CuAu2AsSe4 (I-42m)

CuAu2AsSe4 was built from Cu3AsSe4 (I-42m) by replacing 66.7% of the Cu by Au in an ordered pattern.

Method
The DFT code relaxed the cell in r2SCAN, with the DFT code's soft PAW datasets, plane waves to 500 eV, Gaussian smearing of 0.1 eV. A copy was also relaxed with the hybrid HSE06, PBEsol and the machine-learned potential MACE-MPA-0.

Computing times, on virtual CPUs of a shared AMD EPYC server
Method | k-points | One run
r2SCAN | 9×9×9 | 4.2 min on 1 CPU
PBEsol | 9×9×9 | 1.8 min on 1 CPU
HSE06 | 7×7×7 | 1.8 min on 12 CPUs
MACE-MPA-0 | n/a | under 1 s on 1 CPU
One run is the wall time to compute the 8-atom cell from scratch, at fixed geometry with those k-points, plus any analysis of its bands, orbitals and charges, which differs between methods.

HSE06 tends to make a metal's bands too wide and its moments too large, so a GGA is often nearer to measurement. The density of states is a broadened average over interpolated bands, and can be 20% or more from the value at the Fermi level itself.

Structure
The crystal is tetragonal (I-42m). Its primitive cell in POSCAR format:
CuAu2AsSe4
1.0
-2.8291 2.8291 6.0385
2.8291 -2.8291 6.0385
2.8291 2.8291 -6.0385
Cu Au As Se
1 2 1 4
Direct
0 0 0
0.25 0.75 0.5
0.75 0.25 0.5
0.5 0.5 0
0.8731 0.36 0
0.64 0.64 0.5131
0.36 0.8731 0
0.1269 0.1269 0.4869

Stability
At 0 K, r2SCAN finds a vibration that is very soft or unstable, though PBEsol finds no imaginary vibration at the zone centre.

Properties
Property | r2SCAN | HSE06 | PBEsol | MACE-MPA-0
Formation energy (eV/atom) | 0.003 | −0.026 | 0.037 | −0.017
Volume per atom (Å³) | 24.16 | 24.27 | 23.69 | 25.05
Bulk modulus (GPa) | n/a | n/a | 70 | 51
Density of states within 0.4 eV of E_F (states/eV per atom) | 0.47 | 0.12 | 0.51 | n/a
Shear modulus (GPa) | n/a | n/a | 12 | 5
Debye temperature from elasticity (K) | n/a | n/a | 151 | 101

It has no band gap in r2SCAN, and the states at the Fermi level are mainly Se p. It has none in HSE06 either.